Relaxed structures: LaTaO4

Biaxial strain was applied to LaTaO4 in the (001) plane. Positive strain is tensile. Indices refer to the conventional cell of the ordered crystal (Cmc21). The atoms and the rest of the lattice relaxed, so that the only stress is the imposed one.

LaTaO4 (Cmc21), -1.2% biaxial strain in the (001) plane, relaxed in PBE (VASP):
{"group": "Cmc2_1", "cell": {"a": 3.924, "b": 14.814, "c": 5.731}, "sites": [["La", "4a", 0, 0.1733, 0.1645], ["O", "4a", 0, 0.0865, 0.7565], ["O", "4a", 0, 0.3002, 0.4213], ["O", "4a", 0, 0.338, 0.9489], ["O", "4a", 0, 0.4691, 0.5598], ["Ta", "4a", 0, 0.4156, 0.2157]]}

LaTaO4 (Cmc21), -2.4% biaxial strain in the (001) plane, relaxed in PBE (VASP):
{"group": "Cmc2_1", "cell": {"a": 3.877, "b": 14.634, "c": 5.809}, "sites": [["La", "4a", 0, 0.1707, 0.8394], ["O", "4a", 0, 0.0834, 0.2373], ["O", "4a", 0, 0.299, 0.5845], ["O", "4a", 0, 0.3398, 0.0509], ["O", "4a", 0, 0.4665, 0.4355], ["Ta", "4a", 0, 0.4159, 0.7858]]}

LaTaO4 (Cmc21), -3.6% biaxial strain in the (001) plane, relaxed in PBE (VASP):
{"group": "Cmc2_1", "cell": {"a": 3.829, "b": 14.454, "c": 5.901}, "sites": [["La", "4a", 0, 0.1678, 0.1569], ["O", "4a", 0, 0.0791, 0.7695], ["O", "4a", 0, 0.2979, 0.4086], ["O", "4a", 0, 0.3416, 0.9495], ["O", "4a", 0, 0.4637, 0.5698], ["Ta", "4a", 0, 0.416, 0.2123]]}

LaTaO4 (Cmc21), -3.6% biaxial strain in the (001) plane, other dimensions held, relaxed in PBE (VASP):
{"group": "Cmc2_1", "cell": {"a": 3.829, "b": 14.454, "c": 5.665}, "sites": [["La", "4a", 0, 0.1678, 0.1645], ["O", "4a", 0, 0.0809, 0.7602], ["O", "4a", 0, 0.2981, 0.4156], ["O", "4a", 0, 0.338, 0.9445], ["O", "4a", 0, 0.4644, 0.5682], ["Ta", "4a", 0, 0.4151, 0.2137]]}
